Relaxed structures: Nb2WReSe8

In Nb2WReSe8, one Se atom in 16 (site 3 of 4) was replaced by Sb or Te. All runs used one cell of 24 atoms, in which the atoms and the lattice relaxed.

Nb2WReSe8 (Pmm2), spin-polarized, relaxed in rVV10:
{"group": "Pmm2", "cell": {"a": 3.455, "b": 12.821, "c": 5.923}, "sites": [["Nb", "1b", 0, 0.5, 0.6671], ["Nb", "1d", 0.5, 0.5, 0.165], ["Re", "1a", 0, 0, 0.3395], ["Se", "2g", 0, 0.1305, 0.6664], ["Se", "2g", 0, 0.3666, 0.3318], ["Se", "2h", 0.5, 0.1261, 0.1703], ["Se", "2h", 0.5, 0.366, 0.8318], ["W", "1c", 0.5, 0, 0.8278]]}

Sb substituting for Se (site 3 of 4) in Nb2WReSe8 (Pmm2), 1 in 16, spin-polarized, relaxed in rVV10:
24
Lattice="-3.4415 0.0004 -5.9245 3.4415 0.0004 -5.9245 0 -13.0177 0.001" pbc="T T T"
Re 0 -12.959 -9.887
Se 0 -8.233 -9.883
Se 0 -4.833 -9.884
Se 0 -11.334 -7.913
Nb 0 -6.53 -7.89
Sb 0 -1.922 -7.916
W -1.734 -12.958 -6.903
W 1.734 -12.958 -6.903
Se -1.725 -8.247 -6.916
Se 1.725 -8.247 -6.916
Se -1.725 -4.816 -6.915
Se 1.725 -4.816 -6.915
Se -1.702 -11.321 -4.91
Se 1.702 -11.321 -4.91
Nb -1.693 -6.528 -4.935
Nb 1.693 -6.528 -4.935
Se -1.722 -1.601 -4.921
Se 1.722 -1.601 -4.921
Se 0 -8.26 -3.952
Se 0 -4.789 -3.952
Re 0 -12.986 -3.932
Se 0 -11.3 -1.998
Nb 0 -6.527 -1.995
Se 0 -1.624 -1.973

Sb substituting for Se (site 3 of 4) in Nb2WReSe8 (Pmm2), 1 in 16, spin-polarized, relaxed in r2SCAN+D3(BJ) (doubtful):
24
Lattice="-3.4022 -0.0012 -5.8334 3.4022 -0.0012 -5.8334 0 -12.9306 -0.0027" pbc="T T T"
Re 0 -12.878 -9.742
Se 0 -8.177 -9.734
Se 0 -4.801 -9.737
Se 0 -11.294 -7.792
Nb 0 -6.484 -7.784
Sb 0 -1.876 -7.789
W -1.718 -12.876 -6.799
W 1.718 -12.876 -6.799
Se -1.701 -8.177 -6.816
Se 1.701 -8.177 -6.816
Se -1.703 -4.798 -6.816
Se 1.703 -4.798 -6.816
Nb -1.7 -6.486 -4.868
Nb 1.7 -6.486 -4.868
Se -1.682 -11.281 -4.83
Se 1.682 -11.281 -4.83
Se -1.701 -1.561 -4.836
Se 1.701 -1.561 -4.836
Re 0 -12.899 -3.872
Se 0 -8.172 -3.9
Se 0 -4.793 -3.901
Se 0 -11.25 -1.968
Nb 0 -6.485 -1.951
Se 0 -1.592 -1.94

Te substituting for Se (site 3 of 4) in Nb2WReSe8 (Pmm2), 1 in 16, spin-polarized, relaxed in rVV10:
24
Lattice="-3.469 -0.0042 -5.9386 3.4586 0.0026 -5.9326 -0.0127 -12.9618 -0.0017" pbc="T T T"
Re -0.166 -12.923 -9.953
Se -0.03 -8.187 -9.897
Se -0.033 -4.804 -9.903
Se -0.024 -11.326 -7.912
Nb -0.068 -6.493 -7.899
Te -0.011 -1.824 -7.909
W -1.788 -12.915 -6.894
Se -1.768 -8.221 -6.919
Se 1.706 -8.174 -6.924
Se -1.776 -4.77 -6.917
Se 1.707 -4.81 -6.922
W 1.733 -12.916 -6.82
Se -1.751 -11.326 -4.851
Se 1.692 -11.18 -4.934
Nb -1.724 -6.496 -4.946
Nb 1.66 -6.491 -4.907
Se 1.717 -1.694 -4.938
Se -1.735 -1.551 -4.856
Re 0.111 -12.924 -3.964
Se -0.034 -8.231 -3.954
Se -0.036 -4.747 -3.955
Se -0.029 -11.266 -1.971
Nb 0.008 -6.492 -2.006
Se -0.013 -1.605 -1.96

Te substituting for Se (site 3 of 4) in Nb2WReSe8 (Pmm2), 1 in 16, spin-polarized, relaxed in r2SCAN+D3(BJ) (doubtful):
24
Lattice="-3.4212 -0.0067 -5.8534 3.4061 -0.0014 -5.8447 -0.0098 -12.8492 -0.0088" pbc="T T T"
Re -0.166 -12.817 -9.812
Se -0.037 -4.753 -9.758
Se -0.034 -8.132 -9.749
Se -0.024 -11.252 -7.805
Nb -0.061 -6.438 -7.809
Te -0.015 -1.792 -7.794
W -1.764 -12.808 -6.807
Se -1.737 -8.135 -6.823
Se 1.675 -8.096 -6.825
Se 1.676 -4.781 -6.824
Se -1.745 -4.748 -6.822
W 1.706 -12.809 -6.73
Se 1.667 -11.114 -4.868
Nb -1.732 -6.442 -4.872
Se 1.688 -1.655 -4.864
Se -1.726 -11.254 -4.79
Nb 1.675 -6.438 -4.838
Se -1.715 -1.518 -4.785
Re 0.105 -12.814 -3.912
Se -0.028 -8.129 -3.9
Se -0.031 -4.741 -3.903
Se -0.029 -11.19 -1.952
Nb 0.004 -6.437 -1.963
Se -0.016 -1.573 -1.933
